Relaxed structures: TaNbO5

Biaxial strain was applied to TaNbO5 in the (001) plane. Positive strain is tensile. Indices refer to the conventional cell of the ordered crystal (Pmn21). The atoms and the rest of the lattice relaxed, so that the only stress is the imposed one.

TaNbO5 (Pmn21), -3% biaxial strain in the (001) plane, relaxed in PBEsol (VASP):
{"group": "Pmn2_1", "cell": {"a": 3.719, "b": 3.784, "c": 13.301}, "sites": [["Nb", "2a", 0, 0.9992, 0.8621], ["O", "2a", 0, 0, 0.6892], ["O", "2a", 0, 0.4998, 0.848], ["O", "2a", 0, 0.4998, 0.1373], ["O", "2a", 0, 0.9998, 0.0013], ["O", "2a", 0, 0.9999, 0.3131], ["Ta", "2a", 0, 0.9998, 0.149]]}

TaNbO5 (Pmn21), -1.5% biaxial strain in the (001) plane, relaxed in PBEsol (VASP):
{"group": "Pmn2_1", "cell": {"a": 3.776, "b": 3.842, "c": 13.121}, "sites": [["Nb", "2a", 0, 0.9643, 0.8575], ["O", "2a", 0, 0.0006, 0.3138], ["O", "2a", 0, 0.0008, 0.6865], ["O", "2a", 0, 0.4902, 0.8494], ["O", "2a", 0, 0.4928, 0.1455], ["O", "2a", 0, 0.9939, 0.0001], ["Ta", "2a", 0, 0.9862, 0.1472]]}

TaNbO5 (Pmn21), +1.5% biaxial strain in the (001) plane, relaxed in PBEsol (VASP):
{"group": "Pmn2_1", "cell": {"a": 3.891, "b": 3.959, "c": 12.795}, "sites": [["Nb", "2a", 0, 0.9372, 0.8533], ["O", "2a", 0, 0.0076, 0.3156], ["O", "2a", 0, 0.0079, 0.6833], ["O", "2a", 0, 0.4838, 0.1497], ["O", "2a", 0, 0.4857, 0.8493], ["O", "2a", 0, 0.9889, 0.9996], ["Ta", "2a", 0, 0.9491, 0.1492]]}

TaNbO5 (Pmn21), +3% biaxial strain in the (001) plane, relaxed in PBEsol (VASP):
{"group": "Pmn2_1", "cell": {"a": 3.949, "b": 4.018, "c": 12.648}, "sites": [["Nb", "2a", 0, 0.929, 0.8518], ["O", "2a", 0, 0.0113, 0.3164], ["O", "2a", 0, 0.0124, 0.6822], ["O", "2a", 0, 0.4836, 0.1509], ["O", "2a", 0, 0.4868, 0.8487], ["O", "2a", 0, 0.9885, 0.9995], ["Ta", "2a", 0, 0.9379, 0.1505]]}

TaNbO5 (Pmn21), +3% biaxial strain in the (001) plane, other dimensions held, relaxed in PBEsol (VASP):
{"group": "Pmn2_1", "cell": {"a": 3.949, "b": 4.018, "c": 12.955}, "sites": [["Nb", "2a", 0, 0.9385, 0.8535], ["O", "2a", 0, 0.007, 0.3145], ["O", "2a", 0, 0.0087, 0.6836], ["O", "2a", 0, 0.4907, 0.1494], ["O", "2a", 0, 0.4952, 0.85], ["O", "2a", 0, 0.9898, 0.9996], ["Ta", "2a", 0, 0.9468, 0.1493]]}
